Relaxed structures: Ga3AlPAs3

Biaxial strain was applied to Ga3AlPAs3 in the (010) plane. Positive strain is tensile. Indices refer to the conventional cell of the ordered crystal (Cm). The atoms and the rest of the lattice relaxed, so that the only stress is the imposed one.

Ga3AlPAs3 (Cm), +0.8% biaxial strain in the (010) plane, relaxed in r2SCAN (VASP):
{"group": "Cm", "cell": {"a": 13.271, "b": 3.957, "c": 6.929, "beta": 100.06}, "sites": [["Al", "2a", 0.0013, 0.5, 0.4999], ["As", "2a", 0.0618, 0.5, 0.1855], ["As", "2a", 0.0635, 0, 0.6906], ["As", "2a", 0.313, 0, 0.4383], ["Ga", "2a", 0.2507, 0.5, 0.2424], ["Ga", "2a", 0.2523, 0, 0.7577], ["Ga", "2a", 0.4949, 0.5, 0.9978], ["P", "2a", 0.3125, 0.5, 0.9378]]}

Ga3AlPAs3 (Cm), +0.8% biaxial strain in the (010) plane, relaxed in PBEsol (VASP):
{"group": "Cm", "cell": {"a": 13.258, "b": 3.952, "c": 6.923, "beta": 100.06}, "sites": [["Al", "2a", 0.0013, 0.5, 0.4999], ["As", "2a", 0.0619, 0.5, 0.185], ["As", "2a", 0.0638, 0, 0.6917], ["As", "2a", 0.3126, 0, 0.4381], ["Ga", "2a", 0.2508, 0.5, 0.2416], ["Ga", "2a", 0.2524, 0, 0.758], ["Ga", "2a", 0.4946, 0.5, 0.9981], ["P", "2a", 0.3126, 0.5, 0.9376]]}

Ga3AlPAs3 (Cm), +1.6% biaxial strain in the (010) plane, relaxed in r2SCAN (VASP):
{"group": "Cm", "cell": {"a": 13.377, "b": 3.942, "c": 6.984, "beta": 100.06}, "sites": [["Al", "2a", 0.0011, 0.5, 0.4995], ["As", "2a", 0.0619, 0.5, 0.1862], ["As", "2a", 0.0637, 0, 0.6912], ["As", "2a", 0.3132, 0, 0.4386], ["Ga", "2a", 0.2505, 0.5, 0.2418], ["Ga", "2a", 0.2521, 0, 0.757], ["Ga", "2a", 0.4948, 0.5, 0.9974], ["P", "2a", 0.3127, 0.5, 0.9382]]}

Ga3AlPAs3 (Cm), +1.6% biaxial strain in the (010) plane, relaxed in PBEsol (VASP):
{"group": "Cm", "cell": {"a": 13.364, "b": 3.936, "c": 6.978, "beta": 100.06}, "sites": [["Al", "2a", 0.0011, 0.5, 0.4992], ["As", "2a", 0.0621, 0.5, 0.1855], ["As", "2a", 0.0639, 0, 0.6923], ["As", "2a", 0.3128, 0, 0.4386], ["Ga", "2a", 0.2506, 0.5, 0.2411], ["Ga", "2a", 0.2522, 0, 0.7576], ["Ga", "2a", 0.4945, 0.5, 0.9975], ["P", "2a", 0.3128, 0.5, 0.9382]]}

Ga3AlPAs3 (Cm), +2.4% biaxial strain in the (010) plane, relaxed in r2SCAN (VASP):
{"group": "Cm", "cell": {"a": 13.482, "b": 3.928, "c": 7.039, "beta": 100.06}, "sites": [["Al", "2a", 0.0008, 0.5, 0.4989], ["As", "2a", 0.0622, 0.5, 0.1867], ["As", "2a", 0.0637, 0, 0.6917], ["As", "2a", 0.3133, 0, 0.4389], ["Ga", "2a", 0.2505, 0.5, 0.2413], ["Ga", "2a", 0.2518, 0, 0.7567], ["Ga", "2a", 0.4948, 0.5, 0.9972], ["P", "2a", 0.3129, 0.5, 0.9385]]}

Ga3AlPAs3 (Cm), +2.4% biaxial strain in the (010) plane, relaxed in PBEsol (VASP):
{"group": "Cm", "cell": {"a": 13.469, "b": 3.922, "c": 7.033, "beta": 100.06}, "sites": [["Al", "2a", 0.0009, 0.5, 0.4986], ["As", "2a", 0.0623, 0.5, 0.186], ["As", "2a", 0.0641, 0, 0.6927], ["As", "2a", 0.313, 0, 0.4391], ["Ga", "2a", 0.2505, 0.5, 0.2407], ["Ga", "2a", 0.252, 0, 0.7572], ["Ga", "2a", 0.4944, 0.5, 0.9969], ["P", "2a", 0.3129, 0.5, 0.9387]]}

Ga3AlPAs3 (Cm), +2.4% biaxial strain in the (010) plane, other dimensions held, relaxed in r2SCAN (VASP):
{"group": "Cm", "cell": {"a": 13.482, "b": 3.973, "c": 7.039, "beta": 100.06}, "sites": [["Al", "2a", 0.001, 0.5, 0.4995], ["As", "2a", 0.062, 0.5, 0.1862], ["As", "2a", 0.0635, 0, 0.691], ["As", "2a", 0.3132, 0, 0.4384], ["Ga", "2a", 0.2507, 0.5, 0.2418], ["Ga", "2a", 0.2519, 0, 0.7571], ["Ga", "2a", 0.495, 0.5, 0.9978], ["P", "2a", 0.3127, 0.5, 0.9381]]}

Ga3AlPAs3 (Cm), +2.4% biaxial strain in the (010) plane, other dimensions held, relaxed in PBEsol (VASP):
{"group": "Cm", "cell": {"a": 13.469, "b": 3.969, "c": 7.033, "beta": 100.06}, "sites": [["Al", "2a", 0.0011, 0.5, 0.4993], ["As", "2a", 0.062, 0.5, 0.1854], ["As", "2a", 0.0638, 0, 0.692], ["As", "2a", 0.3128, 0, 0.4385], ["Ga", "2a", 0.2507, 0.5, 0.2414], ["Ga", "2a", 0.2522, 0, 0.7577], ["Ga", "2a", 0.4946, 0.5, 0.9976], ["P", "2a", 0.3128, 0.5, 0.9382]]}
